Computed properties of SrSnO2 (Cmc21)

This crystal was derived from PbSnO2 (Cmc21; itself made from SnO by substitution) by replacing Pb by Sr.

rVV10: plane-wave DFT (our DFT code), gave the structure
HSE06: hybrid DFT (PySCF), at the rVV10 geometry
r2SCAN+rVV10: meta-GGA DFT (VASP), at the rVV10 geometry

Computing times, on virtual CPUs of a shared Intel Xeon (Granite Rapids) server
Method | k-points | One run
rVV10 (our DFT code) | 8×8×2 | 21 s on 1 CPU
r2SCAN+rVV10 (VASP) | 8×8×2 | not given
HSE06 (PySCF) | 4×4×1 | not given
One run is the wall time to compute the 8-atom cell from scratch, at fixed geometry with those k-points, plus any analysis of its bands, orbitals and charges, which differs between methods.

A machine-learned potential finds that this structure, once disturbed, distorts and gains at least 67 meV per atom. The geometry comes from the rVV10 functional, which tends to make lattice constants too large, by up to about 3%.

{"space_group": "Cmc21 (No. 36)", "abc_angstrom": [5.061, 5.218, 10.633], "angles": [90, 90, 90], "sites": [["O", "4a", 0, 0.4487, 0.0294], ["O", "4a", 0, 0.1033, 0.7197], ["Sn", "4a", 0, 0.4815, 0.228], ["Sr", "4a", 0, 0.0392, 0.4814]]}

At 0 K, rVV10 finds it unstable, with imaginary vibration at the zone centre (down to 119i cm⁻¹).

Property | Method and value
Band gap (eV) | rVV10 gives 0.99, HSE06 gives 1.60, r2SCAN+rVV10 gives 1.21
Formation energy (eV/atom) | rVV10 gives −2.152
Volume per atom (Å³) | rVV10 gives 17.55
Harmonic-mean electron mass (m_e) | rVV10 gives 0.345, r2SCAN+rVV10 gives 0.361
Harmonic-mean hole mass (m_e) | rVV10 gives 0.46, r2SCAN+rVV10 gives 0.47
Highest TO phonon at Γ (cm⁻¹) | rVV10 gives 520

In rVV10 the gap is direct; the valence edge is mainly O p, Sn p and Sn s; the conduction edge is mainly Sn p. Local-orbital LDA in the program SIESTA disagrees on the volume per atom, giving 16.21 Å³.